TbSmNi17 (R3m)

The starting structure is that of GdSmCo17 (R3m), with Gd replaced by Tb, and Co replaced by Ni.

Method
VASP relaxed the atoms and the lattice in PBE, with PBE PAW potentials (Ni_pv, Sm_3, Tb_3), a 520 eV cutoff, Gaussian smearing of 0.1 eV and 4×4×4 k-points along the computed cell's own vectors. The spins are collinear and spin–orbit coupling is left out, so no moment has an orbital part. An atom's moment is the part within a sphere round it, so the atoms' moments needn't add up to the cell's.

Computing times, on virtual CPUs of a shared Intel Xeon server
Method | k-points | Work | Runs | Total CPU time
PBE (VASP) | 4×4×4 | 1 cell of 19 atoms, relaxed | 2 | 61 min
A total includes any relaxation, mostly from another method's geometry, and further runs for band edges, spin states, other properties or references, whose cells and meshes can differ.

The 4f electrons of Sm are frozen in the core, as in Sm³⁺, so no computed moment includes theirs. By Hund's rules the free ion has 0.71 μB, from spin and orbit together, and a crystal's field can lower that. The 4f electrons of Tb are frozen in the core, as in Tb³⁺, so no computed moment includes theirs. By Hund's rules the free ion has 9 μB, from spin and orbit together, and a crystal's field can lower that. The PBE formation energy is against the pure elements, each relaxed by the same method, and has no fitted corrections. In a test on known compounds, such values lay typically 0.05 eV per atom from measured enthalpies, and over 0.18 in one case of ten. It doesn't show whether the crystal is stable against other compounds.

Structure
The crystal is trigonal (R3m). Its 19-atom cell in fractional coordinates:
a, b, c = 6.246, 6.246, 6.246 Å; α, β, γ = 83.1°, 83.1°, 83.1°
Ni 0.2926 0.7078 0.9994
Ni 0.7078 0.9994 0.2926
Ni 0.9994 0.2926 0.7078
Ni 0.2926 0.9994 0.7078
Ni 0.9994 0.7078 0.2926
Ni 0.7078 0.2926 0.9994
Ni 0.3458 0.3458 0.846
Ni 0.3458 0.846 0.3458
Ni 0.846 0.3458 0.3458
Ni 0.6552 0.6552 0.1528
Ni 0.6552 0.1528 0.6552
Ni 0.1528 0.6552 0.6552
Ni 0.9997 0.9997 0.5001
Ni 0.9997 0.5001 0.9997
Ni 0.5001 0.9997 0.9997
Ni 0.9006 0.9006 0.9006
Ni 0.0984 0.0984 0.0984
Sm 0.3406 0.3406 0.3406
Tb 0.6604 0.6604 0.6604

Spin moments in μB, without the 4f electrons of Sm and Tb, in the same order of atoms:
PBE: 0.46 0.46 0.46 0.46 0.46 0.46 0.44 0.44 0.44 0.44 0.44 0.44 0.50 0.50 0.50 0.44 0.43 −0.08 −0.11

Results
Net spin moment of the 19-atom cell, without the 4f electrons of Sm and Tb: PBE gives 7.05 μB
Formation energy: PBE gives −0.187 eV/atom
Volume: PBE gives 12.57 Å³ per atom

In PBE the state given has parallel spins, and no gap or one of under 0.1 eV. Its spins started with sizes of 1.5 μB on Ni. The crystal was relaxed from a start with parallel spins. No other order was tried, so the true one is left open. The relaxation kept the symmetry of the atoms and their starting spins. Any distortions of under 0.02 Å were then averaged out.